Relaxed structures: SnO2

The amount of N in SnO2 was varied, by putting it in place of one O atom (site 6 of 8) in cells of 24 and 12 atoms. In each cell the atoms and the lattice relaxed.

SnO2 (P1), relaxed in PBEsol (VASP):
12
Lattice="5.7464 0.0363 0.0154 -1.7877 8.1109 -0.0938 -1.7687 -4.1354 6.9585" pbc="T T T"
O 3.824 7.695 -0.006
O 1.499 6.213 1.55
Sn 4.745 -0.625 1.823
O -0.439 3.893 2.06
O 3.895 1.01 2.466
Sn 0.086 5.65 2.771
O 0.443 -1.143 3.017
Sn -1.214 2.59 3.312
O 2.987 3.609 3.966
O 2.418 -2.744 4.732
O 0.119 2.223 4.712
Sn 1.429 3.635 5.119

SnO2 (P1), relaxed in LDA (CP2K):
12
Lattice="5.656 0.027 0.0049 -1.7718 7.9592 -0.062 -1.7472 -4.0308 6.847" pbc="T T T"
O 3.74 7.544 0.016
O 1.46 6.106 1.543
Sn 4.667 -0.613 1.783
O -0.462 3.835 2.055
O 3.838 0.982 2.441
Sn 0.071 5.559 2.741
O 0.436 -1.111 2.956
Sn -1.215 2.548 3.281
O 2.928 3.532 3.925
O 2.399 -2.679 4.63
O 0.104 2.206 4.652
Sn 1.401 3.58 5.057

N substituting for O (site 6 of 8) in SnO2 (P1), 6.25% N, spin-polarized, relaxed in PBEsol (VASP):
24
Lattice="3.4935 -4.0424 -6.9834 -4.0013 3.9501 -7.0172 3.9863 8.1111 0.0717" pbc="T T T"
Sn 2.451 7.408 -12.167
O 3.923 7.004 -10.953
Sn -1.652 2.45 -10.583
O 2.49 3.539 -9.883
O 0.137 5.275 -9.213
O 5.935 5.397 -9.242
N -0.335 1.941 -9.056
Sn 0.94 3.546 -8.708
O 1.616 3.676 -6.887
O -0.182 11.6 -6.927
O -0.715 2.191 -5.405
O 5.018 2.16 -5.296
Sn 0.767 3.431 -5.149
O 3.129 -0.178 -4.805
O 1.309 7.974 -4.817
O 5.633 5.112 -4.518
O -0.074 5.042 -4.439
Sn 3.613 1.579 -4.072
Sn 1.86 9.725 -4.114
O 2.181 2.898 -3.929
Sn 0.561 6.653 -3.566
O 0.827 -0.48 -2.916
O 1.906 6.295 -2.174
Sn 3.214 7.703 -1.752

N substituting for O (site 6 of 8) in SnO2 (P1), 12.5% N, spin-polarized, relaxed in PBEsol (VASP):
12
Lattice="5.7455 0.0788 0.08 2.2943 4.1793 7.1856 -1.7226 -3.8759 6.9739" pbc="T T T"
Sn 4.735 -0.451 1.851
O 3.917 1.172 2.56
O 0.437 -0.985 2.99
N 5.972 2.165 5.098
O 7.876 3.932 7.293
O 5.568 2.465 8.804
O 3.65 0.123 9.318
Sn 4.167 1.877 10.034
Sn 2.907 -1.215 10.565
O 1.376 -0.241 11.262
O 4.746 1.63 11.893
Sn 5.515 -0.104 12.435
